Crystal record: Ca2Sb2O7 (P21)

This crystal was derived from Ca2Nb2O7 (P21) by replacing Nb by Sb.

How was it computed?
The geometry is from r2SCAN (our DFT code, 500 eV cutoff) under symmetry constraints. Single-point runs followed with the hybrid HSE06 (our DFT code).

Computing times, on virtual CPUs of a shared AMD EPYC server
Method | k-points | One run
r2SCAN (our DFT code) | 3×4×2 | 3.2 min on 2 CPUs
HLE17 (VASP) | 3×4×2 | not given
r2SCAN+D3(BJ)-ATM (our DFT code) | 3×4×2 | 1.7 min on 2 CPUs
r2SCANh (our DFT code) | 2×2×1 | 2.1 min on 2 CPUs
HSE06 (our DFT code) | 2×2×1 | 95 s on 2 CPUs
One run is the wall time to compute the 44-atom cell from scratch, at fixed geometry with those k-points, plus any analysis of its bands, orbitals and charges, which differs between methods.

Spin-orbit coupling is left out of the properties listed below, though the crystal holds Sb.

Where are the atoms?
data_Ca2Sb2O7
_symmetry_space_group_name_H-M 'P21'
_symmetry_Int_Tables_number 4
_cell_length_a 7.664
_cell_length_b 5.519
_cell_length_c 13.49
_cell_angle_alpha 90
_cell_angle_beta 98.19
_cell_angle_gamma 90
loop_
_atom_site_label
_atom_site_fract_x
_atom_site_fract_y
_atom_site_fract_z
O1 0.0753 0.0326 0.4032
O2 0.0185 0.9629 0.1814
O3 0.3239 0.8516 0.2948
O4 0.27 0.1832 0.0811
O5 0.1253 0.5373 0.4206
O6 0.111 0.4919 0.2118
O7 0.0463 0.5566 0.015
O8 0.6274 0.0545 0.3903
O9 0.4633 0.5591 0.0171
O10 0.4953 0.4884 0.2151
O11 0.4094 0.0522 0.5723
O12 0.775 0.343 0.1
O13 0.1789 0.1741 0.7159
O14 0.5695 0.9581 0.1779
Ca1 0.2251 0.2634 0.9006
Ca2 0.1387 0.8038 0.5621
Ca3 0.2816 0.7599 0.122
Ca4 0.3598 0.2553 0.4181
Sb1 0.5258 0.2654 0.1089
Sb2 0.4169 0.2678 0.6836
Sb3 0.0282 0.2649 0.1082
Sb4 0.0764 0.7645 0.3151

What is known of its stability?
At 0 K, r2SCAN finds no imaginary vibration at the zone centre.

What does the calculation predict?
Band gap (eV): r2SCAN gives 1.19, HSE06 gives 2.08
Formation energy (eV/atom): r2SCAN gives −2.252
Volume per atom (Å³): r2SCAN gives 12.84

In r2SCAN the gap is nearly direct; the valence edge is mainly O p; the conduction edge is mainly O p and Sb s. In VASP, PBEsol gives a band gap of 0.61 eV (while in our DFT code it gives 0.74 eV). Local-orbital PBEsol in the program CP2K disagrees on the band gap, giving 0.31 eV.